Relaxed structures: CsSbF6

In CsSbF6, every Cs atom was replaced by K or Rb. Each began in the structure of CsSbF6, and the atoms and the lattice relaxed within its symmetry.

CsSbF6 (Fm-3m), relaxed in HSE06 (VASP) (doubtful: two programs disagree under PBEsol):
{"group": "Fm-3m", "cell": {"a": 9.788}, "sites": [["Cs", "4a", 0, 0, 0], ["F", "24e", 0, 0, 0.3062], ["Sb", "4b", 0, 0, 0.5]]}

CsSbF6 (Fm-3m), relaxed in PBEsol (VASP) (doubtful: two programs disagree under PBEsol):
{"group": "Fm-3m", "cell": {"a": 9.694}, "sites": [["Cs", "4a", 0, 0, 0], ["F", "24e", 0, 0, 0.3031], ["Sb", "4b", 0, 0, 0.5]]}

CsSbF6 (Fm-3m), relaxed in r2SCAN (VASP) (doubtful: two programs disagree under PBEsol):
{"group": "Fm-3m", "cell": {"a": 9.74}, "sites": [["Cs", "4a", 0, 0, 0], ["F", "24e", 0, 0, 0.3053], ["Sb", "4b", 0, 0, 0.5]]}

KSbF6 (Fm-3m), relaxed in HSE06 (VASP) (doubtful: two programs disagree under PBEsol):
{"group": "Fm-3m", "cell": {"a": 9.101}, "sites": [["F", "24e", 0, 0, 0.2918], ["K", "4a", 0, 0, 0], ["Sb", "4b", 0, 0, 0.5]]}

RbSbF6 (Fm-3m), relaxed in HSE06 (VASP) (doubtful: two programs disagree under PBEsol):
{"group": "Fm-3m", "cell": {"a": 9.42}, "sites": [["F", "24e", 0, 0, 0.2987], ["Rb", "4a", 0, 0, 0], ["Sb", "4b", 0, 0, 0.5]]}

RbSbF6 (Fm-3m), relaxed in PBEsol (VASP) (doubtful: two programs disagree under PBEsol):
{"group": "Fm-3m", "cell": {"a": 9.343}, "sites": [["F", "24e", 0, 0, 0.2959], ["Rb", "4a", 0, 0, 0], ["Sb", "4b", 0, 0, 0.5]]}

RbSbF6 (Fm-3m), relaxed in r2SCAN (VASP) (doubtful: two programs disagree under PBEsol):
{"group": "Fm-3m", "cell": {"a": 9.346}, "sites": [["F", "24e", 0, 0, 0.2972], ["Rb", "4a", 0, 0, 0], ["Sb", "4b", 0, 0, 0.5]]}

RbSbF6 (Fm-3m), held on the lattice of CsSbF6, relaxed in HSE06 (VASP) (doubtful: two programs disagree under PBEsol):
{"group": "Fm-3m", "cell": {"a": 9.79}, "sites": [["F", "24e", 0, 0, 0.3058], ["Rb", "4a", 0, 0, 0], ["Sb", "4b", 0, 0, 0.5]]}

RbSbF6 (Fm-3m), held on the lattice of CsSbF6, relaxed in PBEsol (VASP) (doubtful: two programs disagree under PBEsol):
{"group": "Fm-3m", "cell": {"a": 9.694}, "sites": [["F", "24e", 0, 0, 0.3027], ["Rb", "4a", 0, 0, 0], ["Sb", "4b", 0, 0, 0.5]]}

RbSbF6 (Fm-3m), held on the lattice of CsSbF6, relaxed in r2SCAN (VASP) (doubtful: two programs disagree under PBEsol):
{"group": "Fm-3m", "cell": {"a": 9.742}, "sites": [["F", "24e", 0, 0, 0.3049], ["Rb", "4a", 0, 0, 0], ["Sb", "4b", 0, 0, 0.5]]}
